Relaxed structures: Rb3RhO4

A uniaxial stress strained Rb3RhO4 along [100]. Positive strain is tensile. Indices refer to the conventional cell of the ordered crystal (I4/mmm). The atoms and the rest of the lattice relaxed, so that the only stress is the imposed one.

Rb3RhO4 (I4/mmm), -1% uniaxial strain along [100], spin-polarized, relaxed in r2SCAN (VASP):
{"group": "Immm", "cell": {"a": 6.482, "b": 6.574, "c": 7.341}, "sites": [["O", "8n", 0.202, 0.1995, 0.5], ["Rb", "2a", 0, 0, 0], ["Rb", "4j", 0, 0.5, 0.2503], ["Rh", "2c", 0, 0, 0.5]]}

Rb3RhO4 (I4/mmm), -1% uniaxial strain along [100], spin-polarized, relaxed in PBEsol (VASP):
{"group": "Immm", "cell": {"a": 6.434, "b": 6.527, "c": 7.298}, "sites": [["O", "8n", 0.203, 0.2005, 0.5], ["Rb", "2a", 0, 0, 0], ["Rb", "4j", 0, 0.5, 0.2501], ["Rh", "2c", 0, 0, 0.5]]}

Rb3RhO4 (I4/mmm), -2% uniaxial strain along [100], spin-polarized, relaxed in r2SCAN (VASP):
{"group": "Immm", "cell": {"a": 6.416, "b": 6.602, "c": 7.361}, "sites": [["O", "8n", 0.2038, 0.1987, 0.5], ["Rb", "2a", 0, 0, 0], ["Rb", "4j", 0, 0.5, 0.2506], ["Rh", "2c", 0, 0, 0.5]]}

Rb3RhO4 (I4/mmm), -2% uniaxial strain along [100], spin-polarized, relaxed in PBEsol (VASP):
{"group": "Immm", "cell": {"a": 6.369, "b": 6.555, "c": 7.318}, "sites": [["O", "8n", 0.2048, 0.1997, 0.5], ["Rb", "2a", 0, 0, 0], ["Rb", "4j", 0, 0.5, 0.2502], ["Rh", "2c", 0, 0, 0.5]]}

Rb3RhO4 (I4/mmm), -3% uniaxial strain along [100], spin-polarized, relaxed in r2SCAN (VASP):
{"group": "Immm", "cell": {"a": 6.351, "b": 6.631, "c": 7.384}, "sites": [["O", "8n", 0.2056, 0.1979, 0.5], ["Rb", "2a", 0, 0, 0], ["Rb", "4j", 0, 0.5, 0.2509], ["Rh", "2c", 0, 0, 0.5]]}

Rb3RhO4 (I4/mmm), -3% uniaxial strain along [100], spin-polarized, relaxed in PBEsol (VASP):
{"group": "Immm", "cell": {"a": 6.304, "b": 6.584, "c": 7.34}, "sites": [["O", "8n", 0.2066, 0.1989, 0.5], ["Rb", "2a", 0, 0, 0], ["Rb", "4j", 0, 0.5, 0.2503], ["Rh", "2c", 0, 0, 0.5]]}

Rb3RhO4 (I4/mmm), -3% uniaxial strain along [100], other dimensions held, spin-polarized, relaxed in r2SCAN (VASP):
{"group": "Immm", "cell": {"a": 6.351, "b": 6.547, "c": 7.322}, "sites": [["O", "8n", 0.2054, 0.2, 0.5], ["Rb", "2a", 0, 0, 0], ["Rb", "4j", 0, 0.5, 0.251], ["Rh", "2c", 0, 0, 0.5]]}

Rb3RhO4 (I4/mmm), -3% uniaxial strain along [100], other dimensions held, spin-polarized, relaxed in PBEsol (VASP):
{"group": "Immm", "cell": {"a": 6.304, "b": 6.499, "c": 7.28}, "sites": [["O", "8n", 0.2064, 0.201, 0.5], ["Rb", "2a", 0, 0, 0], ["Rb", "4j", 0, 0.5, 0.2506], ["Rh", "2c", 0, 0, 0.5]]}
